Relaxed structures: Mg2SnSiN4

One point defect at a time was put into Mg2SnSiN4: N vacancy (site 1 of 4); Mg vacancy (site 2 of 2). The perfect cell has 32 atoms. Its lattice was held, and the atoms relaxed.

Mg2SnSiN4 (P21), relaxed in HSE06:
{"group": "P2_1", "cell": {"a": 5.613, "b": 5.132, "c": 6.701, "beta": 90.38}, "sites": [["Mg", "2a", 0.0747, 0.4943, 0.3661], ["Mg", "2a", 0.4029, 0.9966, 0.8853], ["N", "2a", 0.0577, 0.8425, 0.9112], ["N", "2a", 0.0635, 0.9085, 0.3421], ["N", "2a", 0.3744, 0.4019, 0.8784], ["N", "2a", 0.4322, 0.4019, 0.3743], ["Si", "2a", 0.0763, 0.4997, 0.885], ["Sn", "2a", 0.4204, 0.0025, 0.3603]]}

Mg2SnSiN4 (P21), relaxed in PBEsol:
{"group": "P2_1", "cell": {"a": 5.628, "b": 5.139, "c": 6.723, "beta": 90.41}, "sites": [["Mg", "2a", 0.0738, 0.494, 0.3663], ["Mg", "2a", 0.4023, 0.9963, 0.8855], ["N", "2a", 0.0573, 0.8434, 0.9109], ["N", "2a", 0.0618, 0.9081, 0.3427], ["N", "2a", 0.3744, 0.4014, 0.8796], ["N", "2a", 0.4316, 0.403, 0.3735], ["Si", "2a", 0.0763, 0.5002, 0.885], ["Sn", "2a", 0.4201, 0.0014, 0.3601]]}

A neutral N vacancy (site 1 of 4) in Mg2SnSiN4 (P21), 32-atom cell, spin-polarized, relaxed in HSE06:
31
Lattice="-5.6127 5.1319 0.0105 5.6127 5.1319 -0.0105 0.0319 -5.1319 -6.7007" pbc="T T T"
N -0.308 -0.824 -6.096
N -0.266 4.305 -6.084
Mg 3.423 -0.052 -5.972
Mg -2.25 0.005 -5.953
Si -0.412 -2.591 -5.912
N 3.523 2.014 -5.878
N -2.047 2.056 -5.862
Si -0.378 2.538 -5.921
N 0.344 -3.05 -4.389
N 0.415 2.034 -4.405
Sn 2.396 2.595 -4.268
Sn -3.264 2.745 -4.311
Mg 0.318 -0.059 -4.239
N 2.456 4.626 -4.216
Mg 0.461 5.126 -4.224
N -2.434 2.079 -2.544
N 3.205 2.108 -2.482
Sn -2.359 5.148 -2.529
Mg -0.418 2.54 -2.448
Sn 3.244 5.164 -2.434
Mg -0.404 7.654 -2.429
N -0.35 -0.469 -2.284
N -0.322 4.654 -2.276
Si 0.451 -0.006 -0.769
Mg -3.333 2.561 -0.776
N -3.49 4.645 -0.842
N 2.116 4.629 -0.798
Si 0.434 5.122 -0.764
Mg 2.267 2.537 -0.746
N 0.316 1.748 -0.582
N 0.347 6.881 -0.588

A neutral N vacancy (site 1 of 4) in Mg2SnSiN4 (P21), 32-atom cell, spin-polarized, relaxed in PBEsol:
31
Lattice="-5.6275 5.1387 0.012 5.6275 5.1387 -0.012 0.0337 -5.1387 -6.7233" pbc="T T T"
N -0.307 -0.821 -6.116
N -0.261 4.315 -6.099
Mg 3.435 -0.057 -5.992
Mg -2.25 0.006 -5.976
Si -0.411 -2.592 -5.931
N 3.535 2.012 -5.904
N -2.05 2.06 -5.891
Si -0.376 2.544 -5.941
N 0.339 -3.048 -4.398
N 0.406 2.033 -4.416
Sn 2.401 2.596 -4.285
Sn -3.268 2.748 -4.322
Mg 0.317 -0.063 -4.25
N 2.461 4.641 -4.24
Mg 0.461 5.136 -4.237
N -2.434 2.082 -2.544
N 3.215 2.12 -2.488
Mg -0.413 2.541 -2.457
Sn -2.374 5.15 -2.548
Sn 3.254 5.16 -2.441
Mg -0.4 7.662 -2.437
N -0.34 -0.475 -2.291
N -0.318 4.66 -2.291
Si 0.453 -0.004 -0.769
Mg -3.342 2.563 -0.777
N -3.498 4.649 -0.838
N 2.118 4.629 -0.793
Si 0.432 5.132 -0.768
Mg 2.267 2.536 -0.748
N 0.315 1.755 -0.585
N 0.347 6.895 -0.593

A neutral N vacancy (site 1 of 4) in Mg2SnSiN4 (P21), 32-atom cell, spin-polarized, relaxed in r2SCAN:
31
Lattice="-5.6254 5.1348 0.0106 5.6254 5.1348 -0.0106 0.0321 -5.1348 -6.7123" pbc="T T T"
N -0.312 -0.822 -6.108
N -0.265 4.31 -6.093
Mg 3.433 -0.057 -5.985
Mg -2.253 0.005 -5.965
Si -0.414 -2.591 -5.923
N 3.534 2.011 -5.895
N -2.048 2.057 -5.88
Si -0.378 2.541 -5.932
N 0.338 -3.05 -4.396
N 0.407 2.032 -4.411
Sn 2.4 2.592 -4.277
Sn -3.27 2.751 -4.318
Mg 0.314 -0.063 -4.244
N 2.459 4.633 -4.23
Mg 0.463 5.13 -4.231
N -2.435 2.08 -2.543
N 3.216 2.12 -2.48
Mg -0.417 2.539 -2.452
Sn -2.368 5.152 -2.54
Sn 3.251 5.16 -2.437
Mg -0.402 7.657 -2.433
N -0.344 -0.473 -2.285
N -0.318 4.657 -2.282
Si 0.453 -0.004 -0.768
Mg -3.34 2.562 -0.777
N -3.499 4.647 -0.839
N 2.115 4.628 -0.793
Si 0.433 5.127 -0.765
Mg 2.269 2.536 -0.745
N 0.318 1.751 -0.583
N 0.349 6.887 -0.589

A neutral Mg vacancy (site 2 of 2) in Mg2SnSiN4 (P21), 32-atom cell, spin-polarized, relaxed in HSE06:
31
Lattice="-5.6127 5.1319 0.0105 5.6127 5.1319 -0.0105 0.0319 -5.1319 -6.7007" pbc="T T T"
N -0.276 -0.831 -6.086
N -0.309 4.317 -6.102
Mg 3.337 0.06 -5.957
Si -0.402 -2.587 -5.897
Mg -2.208 -0.09 -5.893
N -2.042 2.018 -5.918
Si -0.406 2.58 -5.879
N 3.589 2.056 -5.829
N -5.194 2.083 -4.394
N 0.414 2.098 -4.419
Sn -3.21 2.569 -4.31
Sn 2.422 2.582 -4.297
Mg 0.456 5.104 -4.25
N 2.428 -0.515 -4.231
Mg 0.437 -0.02 -4.241
N 2.452 4.633 -4.162
N 3.225 1.992 -2.513
N -2.385 2.16 -2.543
Mg -0.402 2.522 -2.453
Sn -2.33 5.063 -2.457
Mg -0.385 7.694 -2.494
Sn 3.215 5.279 -2.391
N -0.39 -0.451 -2.284
N -0.332 4.627 -2.293
Si 0.348 0.011 -0.774
Mg 2.305 2.536 -0.799
N 2.095 4.616 -0.819
N -3.527 4.831 -0.79
Si 0.428 5.041 -0.771
N 0.341 1.751 -0.588
N 0.167 6.82 -0.614

A neutral Mg vacancy (site 2 of 2) in Mg2SnSiN4 (P21), 32-atom cell, spin-polarized, relaxed in PBEsol:
31
Lattice="-5.6275 5.1387 0.012 5.6275 5.1387 -0.012 0.0337 -5.1387 -6.7233" pbc="T T T"
N -0.29 -0.824 -6.11
N -0.298 4.328 -6.13
Mg 3.356 -0.017 -5.985
Si -0.37 -2.571 -5.925
Mg -2.217 -0.043 -5.933
N -2.058 2.053 -5.91
Si -0.386 2.572 -5.943
N 3.637 1.993 -5.814
N -5.229 2.088 -4.401
N 0.394 2.103 -4.432
Mg 0.425 -0.016 -4.256
Sn -3.229 2.579 -4.296
Sn 2.398 2.596 -4.328
Mg 0.437 5.105 -4.271
N 2.427 -0.502 -4.234
N 2.453 4.655 -4.201
N 3.238 2.039 -2.549
N -2.377 2.122 -2.536
Mg -0.386 2.538 -2.463
Mg -0.365 7.695 -2.458
Sn -2.343 5.098 -2.441
Sn 3.228 5.222 -2.394
N -0.372 -0.448 -2.301
N -0.33 4.639 -2.316
Si 0.39 0.006 -0.781
Mg 2.297 2.499 -0.801
N 2.084 4.59 -0.816
N -3.519 4.853 -0.788
Si 0.415 5.105 -0.778
N 0.318 1.765 -0.598
N 0.168 6.837 -0.619

A neutral Mg vacancy (site 2 of 2) in Mg2SnSiN4 (P21), 32-atom cell, spin-polarized, relaxed in r2SCAN:
31
Lattice="-5.6254 5.1348 0.0106 5.6254 5.1348 -0.0106 0.0321 -5.1348 -6.7123" pbc="T T T"
N -0.28 -0.828 -6.097
N -0.31 4.323 -6.115
Mg 3.347 0.047 -5.97
Si -0.398 -2.581 -5.911
Mg -2.217 -0.087 -5.911
N -2.043 2.023 -5.928
Si -0.4 2.58 -5.901
N 3.604 2.049 -5.841
N -5.216 2.083 -4.404
N 0.406 2.101 -4.426
Sn -3.222 2.571 -4.316
Sn 2.422 2.583 -4.308
Mg 0.45 5.103 -4.258
N 2.43 -0.507 -4.241
Mg 0.435 -0.02 -4.248
N 2.453 4.643 -4.176
N 3.238 2.001 -2.519
N -2.387 2.161 -2.543
Mg -0.398 2.526 -2.459
Mg -0.377 7.694 -2.486
Sn -2.34 5.06 -2.45
Sn 3.223 5.269 -2.392
N -0.382 -0.45 -2.291
N -0.327 4.632 -2.298
Si 0.361 0.008 -0.776
Mg 2.307 2.523 -0.8
N 2.094 4.61 -0.813
N -3.536 4.836 -0.784
Si 0.427 5.06 -0.771
N 0.334 1.755 -0.591
N 0.175 6.827 -0.612
